Relaxed structures: Ba2PtAl2

Films of Ba2PtAl2 with (11-20) faces were cut to different thicknesses. Each has the bulk's composition, and bare surfaces. Indices refer to the conventional cell of the ordered crystal (R-3m). The in-plane lattice was held at the bulk's, and all atoms relaxed.

The (11-20) surface of Ba2PtAl2 (R-3m), 4.3 Å film, relaxed in PBEsol:
10
Lattice="10.3838 0 0 -1.7769 7.2246 0 0 0 15.1477" pbc="T T F"
Ba 7.547 1.433 5.959
Ba 1.06 5.791 5.959
Al 0.429 1.484 6.323
Al 8.178 5.741 6.323
Pt -0.888 3.612 6.799
Pt 0 0 8.349
Al 9.066 2.129 8.825
Al -0.459 5.096 8.825
Ba 1.949 2.179 9.188
Ba 6.658 5.045 9.188

The (11-20) surface of Ba2PtAl2 (R-3m), 6.4 Å film, relaxed in PBEsol:
15
Lattice="10.3838 0 0 -1.7769 7.2246 0 0 0 17.2954" pbc="T T F"
Ba 7.408 1.305 5.986
Ba 1.199 5.919 5.986
Al 0.252 1.328 6.401
Al 8.355 5.896 6.401
Pt -0.888 3.612 6.615
Pt 0 0 8.648
Al 9.113 2.209 8.648
Ba 2.255 2.574 8.648
Ba 6.352 4.651 8.648
Al -0.506 5.016 8.648
Pt -0.888 3.612 10.681
Al 0.252 1.328 10.895
Al 8.355 5.896 10.895
Ba 7.408 1.305 11.309
Ba 1.199 5.919 11.309

The (11-20) surface of Ba2PtAl2 (R-3m), 8.6 Å film, relaxed in PBEsol:
20
Lattice="10.3838 0 0 -1.7769 7.2246 0 0 0 19.4431" pbc="T T F"
Ba 7.503 1.201 5.974
Ba 1.104 6.024 5.974
Al 0.336 1.356 6.503
Al 8.271 5.868 6.503
Pt -0.888 3.612 6.598
Pt 0 0 8.66
Al 9.178 2.242 8.66
Al -0.571 4.983 8.66
Ba 2.213 3.038 8.767
Ba 6.394 4.187 8.767
Ba 7.282 0.574 10.676
Ba 1.324 6.65 10.676
Al 0.317 1.37 10.783
Pt -0.888 3.612 10.783
Al 8.29 5.854 10.783
Pt 0 0 12.845
Al 9.16 2.256 12.94
Al -0.553 4.969 12.94
Ba 1.993 2.412 13.469
Ba 6.614 4.813 13.469
